Computed properties of Mn6SiGeC2 (I-42m)

This crystal was built from Mn3GeC (I4/mcm) by replacing 50% of the Ge by Si in an ordered pattern.

We optimised the atoms and lattice with plane-wave PBEsol in our DFT code, keeping the symmetry. For comparison we relaxed it with the machine-learned potential MACE-MPA-0 and r2SCAN (VASP).

Computing times, on virtual CPUs of a shared AMD EPYC server
Method | k-points | One run
PBEsol (our DFT code) | 8×8×8 | 2.2 min on 1 CPU
r2SCAN (VASP) | 8×8×8 | not given
HSE06 (our DFT code) | 8×8×8 | 3.7 min on 16 CPUs
MACE-MPA-0 | n/a | under 1 s on 1 CPU
PBEsol+DMFT (w2dynamics) | 10×10×10 | not given
One run is the wall time to compute the 10-atom cell from scratch, at fixed geometry with those k-points, plus any analysis of its bands, orbitals and charges, which differs between methods. DMFT's k-points and times are for primitive cells, which can have fewer atoms, and one run covers its bands and all the iterations of its loop.

The formation energy's elemental references include diamond-cubic C and antiferromagnetic fcc Mn. The density of states is a broadened average over interpolated bands, and can be 20% or more from the value at the Fermi level itself. The spins were started parallel, and another order may lie lower.

Property | Method and value
Formation energy (eV/atom) | MACE-MPA-0 gives −0.220
Spin moment per atom (μB) | r2SCAN gives 1.47
Volume per atom (Å³) | MACE-MPA-0 gives 10.76
Bulk modulus (GPa) | MACE-MPA-0 gives 160
Density of states within 0.4 eV of E_F (states/eV per atom) | r2SCAN gives 0.46

Dynamical mean-field theory (PBEsol+DMFT in w2dynamics; U = 6 eV and J = 0.76 eV on Mn d) describes the paramagnet at 600 K. Such results depend on U and J. The paramagnet is a metal whose quasiparticles are damped, so its mass enhancement is rough. It has a mass enhancement of 2.3 and unscreened d moments of up to 0.9 μB.

At 0 K, MACE-MPA-0 finds no imaginary vibration in a supercell of 80 atoms. The hybrid HSE06 in our DFT code relaxes the crystal into a higher symmetry, or very nearly so.

{"space_group": "I-42m (No. 121)", "abc_angstrom": [5.153, 5.153, 7.823], "angles": [90, 90, 90], "sites": [["C", "4d", 0, 0.5, 0.25], ["Mn", "4c", 0, 0.5, 0], ["Mn", "8i", 0.1783, 0.1783, 0.2538], ["Si", "2b", 0, 0, 0.5], ["Ge", "2a", 0, 0, 0]]}